Monoclinic BaSrLi2Bi2Te6 from first principles

BaSrLi2Bi2Te6 was modelled from BaAgBiTe3 (P21/m) by replacing Ag by Li, then replacing 50% of the Ba by Sr in an ordered pattern.

HSE06: hybrid DFT (VASP), gave the structure
r2SCAN: meta-GGA DFT (VASP), relaxed for itself
MACE-MPA-0: machine-learned potential, relaxed for itself

Computing times, on virtual CPUs of a shared AMD EPYC server
Method | k-points | One run
HSE06 (VASP) | 2×4×2 | 14 min on 16 CPUs
r2SCAN (VASP) | 3×6×3 | 6.3 min on 6 CPUs
LAK (VASP) | 3×6×3 | 10 min on 4 CPUs
HSE03 (VASP) | 2×3×2 | 4.7 min on 16 CPUs
MACE-MPA-0 | n/a | under 1 s on 1 CPU
One run is the wall time to compute the 12-atom cell from scratch, at fixed geometry with those k-points, plus any analysis of its bands, orbitals and charges, which differs between methods. Semilocal runs correct the energies, forces and stresses of HSE06 (VASP) for a coarse k-mesh, and a single run's time leaves them out.

Spin-orbit coupling is left out of the properties listed below, though the crystal holds Bi and Te. The HSE06 k-mesh is coarse, which can put its gap about 0.05 eV off.

Monoclinic, Pm (No. 6), with a = 9.382 Å, b = 4.522 Å, c = 9.861 Å, β = 104.1°
Li 1b (0.091, 1/2, 0.090), 1a (0.921, 0, 0.909)
Te 1b (0.105, 1/2, 0.383), 1a (0.893, 0, 0.622), 1b (0.552, 1/2, 0.334), 1a (0.437, 0, 0.668), 1b (0.789, 1/2, 0.982), 1a (0.221, 0, 0.011)
Sr 1b (0.190, 1/2, 0.748)
Ba 1a (0.804, 0, 1/4)
Bi 1b (0.672, 1/2, 0.657), 1a (0.324, 0, 0.347)

Bi has 6 Te at 3.08 to 3.22 Å.

Property | HSE06 | r2SCAN | MACE-MPA-0
Band gap (eV) | 1.75 | 1.46 | n/a
Formation energy (eV/atom) | −1.026 | −1.065 | −0.934
Volume per atom (Å³) | 33.81 | 34.23 | 34.61
Bulk modulus (GPa) | n/a | n/a | 27
Harmonic-mean electron mass (m_e) | n/a | 0.233 | n/a
Harmonic-mean hole mass (m_e) | n/a | 0.71 | n/a

In HSE06 the gap is nearly direct; the conduction edge is mainly Bi p and Te s.

At 0 K, MACE-MPA-0 finds no imaginary vibration in a supercell of 24 atoms.